Computed properties of HfZrTa4Nb6N12 (Cm)

This crystal was built from HfTa2Nb3N6 (Amm2; itself made from NbN by substitution) by replacing 50% of the Hf by Zr in an ordered pattern.

Method
Structure relaxed by PBEsol in a DFT program. Relaxed separately: the machine-learned potential SevenNet-l3i5.

Computing times, on virtual CPUs of a shared Intel Xeon (Granite Rapids) server
Method | k-points | One run
PBEsol | 6×6×4 | 4.5 min on 2 CPUs
r2SCAN | 6×6×4 | 1.9 min on 2 CPUs
SevenNet-l3i5 | n/a | 1.9 s on 1 CPU
One run is the wall time to compute the 24-atom cell from scratch, at fixed geometry with those k-points, plus any analysis of its bands, orbitals and charges, which differs between methods.

The density of states is a broadened average over interpolated bands, and can be 20% or more from the value at the Fermi level itself.

Structure
The crystal is monoclinic, Cm (No. 8), with a = 5.961 Å, b = 11.020 Å, c = 7.893 Å, β = 100.9°. Its sites are N 4b (0.251, 0.1248, 0.002), 4b (0.250, 0.3749, 0.002), 4b (0.084, 0.3717, 0.327), 4b (0.080, 0.1282, 0.327), 4b (0.418, 0.1276, 0.672), 4b (0.418, 0.3732, 0.670); Nb 4b (0.139, 1/4, 0.557), 4b (0.472, 0.2503, 0.889), 2a (0.695, 0, 0.780), 2a (0.195, 0, 0.780); Zr 2a (0.361, 0, 0.445); Hf 2a (0.861, 0, 0.444); Ta 4b (0.305, 0.2495, 0.221), 2a (0.527, 0, 0.108), 2a (0.026, 0, 0.108).

Stability
At 0 K, SevenNet-l3i5 finds no imaginary vibration at the zone centre.

Properties
Formation energy (eV/atom): PBEsol gives −1.382, SevenNet-l3i5 gives −1.199
Volume per atom (Å³): PBEsol gives 10.61, SevenNet-l3i5 gives 11.03
Bulk modulus (GPa): SevenNet-l3i5 gives 310
Density of states within 0.4 eV of E_F (states/eV per atom): PBEsol gives 0.27

It has no band gap in PBEsol, and the states at the Fermi level are mainly Nb d and Ta d.